Relaxed structures: Fe2Pt2Ni3

A uniaxial stress strained Fe2Pt2Ni3 along [100]. Positive strain is tensile. Indices refer to the conventional cell of the ordered crystal (Cmmm). The atoms and the rest of the lattice relaxed, so that the only stress is the imposed one.

Fe2Pt2Ni3 (Cmmm), spin-polarized, relaxed in PBEsol (Quantum ESPRESSO):
{"group": "Cmmm", "cell": {"a": 3.842, "b": 17.196, "c": 2.592}, "sites": [["Fe", "4i", 0, 0.211, 0], ["Ni", "2c", 0, 0.5, 0.5], ["Ni", "4i", 0, 0.0687, 0], ["Pt", "4j", 0, 0.3532, 0.5]]}

Fe2Pt2Ni3 (Cmmm), -0.5% uniaxial strain along [100], spin-polarized, relaxed in PBEsol (Quantum ESPRESSO):
{"group": "Cmmm", "cell": {"a": 3.823, "b": 17.233, "c": 2.595}, "sites": [["Fe", "4i", 0, 0.211, 0], ["Ni", "2c", 0, 0.5, 0.5], ["Ni", "4i", 0, 0.0686, 0], ["Pt", "4j", 0, 0.3534, 0.5]]}

Fe2Pt2Ni3 (Cmmm), +0.5% uniaxial strain along [100], spin-polarized, relaxed in PBEsol (Quantum ESPRESSO):
{"group": "Cmmm", "cell": {"a": 3.862, "b": 17.162, "c": 2.589}, "sites": [["Fe", "4i", 0, 0.211, 0], ["Ni", "2c", 0, 0.5, 0.5], ["Ni", "4i", 0, 0.0688, 0], ["Pt", "4j", 0, 0.3531, 0.5]]}

Fe2Pt2Ni3 (Cmmm), +1% uniaxial strain along [100], spin-polarized, relaxed in PBEsol (Quantum ESPRESSO):
{"group": "Cmmm", "cell": {"a": 3.881, "b": 17.128, "c": 2.586}, "sites": [["Fe", "4i", 0, 0.211, 0], ["Ni", "2c", 0, 0.5, 0.5], ["Ni", "4i", 0, 0.0689, 0], ["Pt", "4j", 0, 0.3529, 0.5]]}

Fe2Pt2Ni3 (Cmmm), +1% uniaxial strain along [100], other dimensions held, spin-polarized, relaxed in PBEsol (Quantum ESPRESSO):
{"group": "Cmmm", "cell": {"a": 3.881, "b": 17.197, "c": 2.592}, "sites": [["Fe", "4i", 0, 0.2109, 0], ["Ni", "2c", 0, 0.5, 0.5], ["Ni", "4i", 0, 0.0688, 0], ["Pt", "4j", 0, 0.353, 0.5]]}
